Relaxed structures: ZrN

The amount of C in ZrN was varied, by putting it in place of one N atom in cells of 36, 16 and 8 atoms. In each cell the atoms and the lattice relaxed.

C substituting for N in ZrN (P63/mmc), 5.56% C, relaxed in r2SCAN (VASP):
{"group": "R-3m", "cell": {"a": 9.579, "c": 16.48}, "sites": [["C", "3a", 0, 0, 0], ["N", "3b", 0, 0, 0.5], ["N", "6c", 0, 0, 0.168], ["N", "6c", 0, 0, 0.3337], ["N", "18f", 0, 0.3348, 0], ["N", "18g", 0, 0.3315, 0.5], ["Zr", "18h", 0.1104, 0.5552, 0.5843], ["Zr", "18h", 0.1109, 0.2218, 0.5836], ["Zr", "18h", 0.1111, 0.5555, 0.9167]]}

C substituting for N in ZrN (P63/mmc), 5.56% C, relaxed in PBEsol (Quantum ESPRESSO):
{"group": "R-3m", "cell": {"a": 9.501, "c": 16.343}, "sites": [["C", "3a", 0, 0, 0], ["N", "3b", 0, 0, 0.5], ["N", "6c", 0, 0, 0.1678], ["N", "6c", 0, 0, 0.3336], ["N", "18f", 0, 0.3347, 0], ["N", "18g", 0, 0.3316, 0.5], ["Zr", "18h", 0.1103, 0.5551, 0.5841], ["Zr", "18h", 0.1109, 0.2219, 0.5836], ["Zr", "18h", 0.1111, 0.5555, 0.9166]]}

C substituting for N in ZrN (P63/mmc), 12.5% C, relaxed in r2SCAN (VASP):
{"group": "C2/m", "cell": {"a": 11.002, "b": 6.4, "c": 7.807, "beta": 134.77}, "sites": [["C", "2a", 0, 0, 0], ["N", "2b", 0, 0.5, 0], ["N", "4f", 0.25, 0.25, 0.5], ["N", "4h", 0, 0.2535, 0.5], ["N", "4i", 0.2469, 0.5, 0.9974], ["Zr", "4i", 0.0418, 0.5, 0.3329], ["Zr", "4i", 0.0439, 0, 0.3337], ["Zr", "8j", 0.2067, 0.2506, 0.1668]]}

C substituting for N in ZrN (P63/mmc), 12.5% C, relaxed in PBEsol (Quantum ESPRESSO):
{"group": "C2/m", "cell": {"a": 10.9, "b": 6.351, "c": 7.741, "beta": 134.74}, "sites": [["C", "2a", 0, 0, 0], ["N", "2b", 0, 0.5, 0], ["N", "4f", 0.25, 0.25, 0.5], ["N", "4h", 0, 0.253, 0.5], ["N", "4i", 0.2474, 0.5, 0.9978], ["Zr", "4i", 0.0414, 0.5, 0.3329], ["Zr", "4i", 0.0433, 0, 0.3339], ["Zr", "8j", 0.2076, 0.2507, 0.1669]]}

C substituting for N in ZrN (P63/mmc), 25% C, relaxed in r2SCAN (VASP):
8
Lattice="3.2112 0 0 -1.6056 2.781 0 0 0 11.0467" pbc="T T T"
C 0 0 0
Zr 0 1.854 1.358
N 0 0 2.811
Zr 1.606 0.927 4.149
N 0 0 5.523
Zr 0 1.854 6.897
N 0 0 8.236
Zr 1.606 0.927 9.689

C substituting for N in ZrN (P63/mmc), 25% C, relaxed in PBEsol (Quantum ESPRESSO):
8
Lattice="3.1859 0 0 -1.593 2.7591 0 0 0 10.9429" pbc="T T T"
C 0 0 0
Zr 0 1.839 1.353
N 0 0 2.782
Zr 1.593 0.92 4.107
N 0 0 5.471
Zr 0 1.839 6.836
N 0 0 8.161
Zr 1.593 0.92 9.59

C substituting for N in ZrN (P63/mmc), 25% C, relaxed in PBE (GPAW):
8
Lattice="3.2092 0 0 -1.6046 2.7793 0 0 0 11.0324" pbc="T T T"
C 0 0 0
Zr 0 1.853 1.358
N 0 0 2.806
Zr 1.605 0.926 4.141
N 0 0 5.516
Zr 0 1.853 6.891
N 0 0 8.227
Zr 1.605 0.926 9.674
